Orthorhombic WMo2Si6 from first principles

The starting structure is that of MoSi2 (I4/mmm), with 1/3 of the Mo replaced by W in one ordered arrangement.

How was it computed?
PBEsol: plane-wave DFT (VASP), gave the structure
MACE-MPA-0: machine-learned potential, relaxed for itself

Computing times, on virtual CPUs of a shared server
Method | k-points | One run
PBEsol (VASP) | 9×9×9 | 4.4 min on 1 CPU
MACE-MPA-0 | n/a | under 1 s on 1 CPU
One run is the wall time to compute the 9-atom cell from scratch, at fixed geometry with those k-points, plus any analysis of its bands, orbitals and charges, which differs between methods.

The density of states is a broadened average over interpolated bands, and can be 20% or more from the value at the Fermi level itself.

Where are the atoms?
The crystal is orthorhombic (Immm). Its primitive cell in fractional coordinates:
a, b, c = 3.196, 6.391, 6.391 Å; α, β, γ = 82.74°, 75.52°, 104.48°
Si 0.3352 0.3352 0.6648
Si 0.6648 0.6648 0.3352
Si 0.3348 0.0017 0.3321
Si 0.6652 0.3321 0.0017
Si 0.3348 0.6679 0.9983
Si 0.6652 0.9983 0.6679
Mo 0 0.6667 0.6667
Mo 0 0.3333 0.3333
W 0 0 0

What does the calculation predict?
Property | PBEsol | MACE-MPA-0
Formation energy (eV/atom) | −0.553 | −0.459
Volume per atom (Å³) | 13.32 | 13.55
Bulk modulus (GPa) | n/a | 268
Density of states at E_F (states/eV per atom) | 0.08 | n/a

It has no band gap in PBEsol, and the states at the Fermi level are mainly Mo d and W d.

What is known of its stability?
At 0 K, MACE-MPA-0 finds no imaginary vibration in a supercell of 18 atoms.